Relaxed structures: FePSe4

In FePSe4, every Se atom was replaced by S or Te. Each began in the structure of FePSe4, and the atoms and the lattice relaxed within its symmetry.

FePS4 (C2/m), spin-polarized, relaxed in rev-vdW-DF2 (VASP):
{"group": "C2/m", "cell": {"a": 11.331, "b": 3.208, "c": 5.741, "beta": 100.1}, "sites": [["Fe", "2a", 0, 0, 0], ["P", "2d", 0, 0.5, 0.5], ["S", "4i", 0.112, 0.5, 0.8639], ["S", "4i", 0.115, 0, 0.3631]]}

FePTe4 (C2/m), relaxed in rev-vdW-DF2 (VASP):
{"group": "C2/m", "cell": {"a": 12.035, "b": 3.717, "c": 6.736, "beta": 100.78}, "sites": [["Fe", "2a", 0, 0, 0], ["P", "2d", 0, 0.5, 0.5], ["Te", "4i", 0.1181, 0.5, 0.8833], ["Te", "4i", 0.128, 0, 0.3441]]}

FePS4 (C2/m), held on the lattice of FePSe4, spin-polarized, relaxed in r2SCAN+rVV10 (VASP):
{"group": "C2/m", "cell": {"a": 11.946, "b": 3.426, "c": 6.06, "beta": 99.66}, "sites": [["Fe", "2a", 0, 0, 0], ["P", "2d", 0, 0.5, 0.5], ["S", "4i", 0.0993, 0.5, 0.8595], ["S", "4i", 0.1056, 0, 0.3633]]}

FePS4 (C2/m), held on the lattice of FePSe4, spin-polarized, relaxed in rev-vdW-DF2 (VASP):
{"group": "C2/m", "cell": {"a": 11.65, "b": 3.41, "c": 6.131, "beta": 99.96}, "sites": [["Fe", "2a", 0, 0, 0], ["P", "2d", 0, 0.5, 0.5], ["S", "4i", 0.1035, 0.5, 0.8643], ["S", "4i", 0.1083, 0, 0.3571]]}
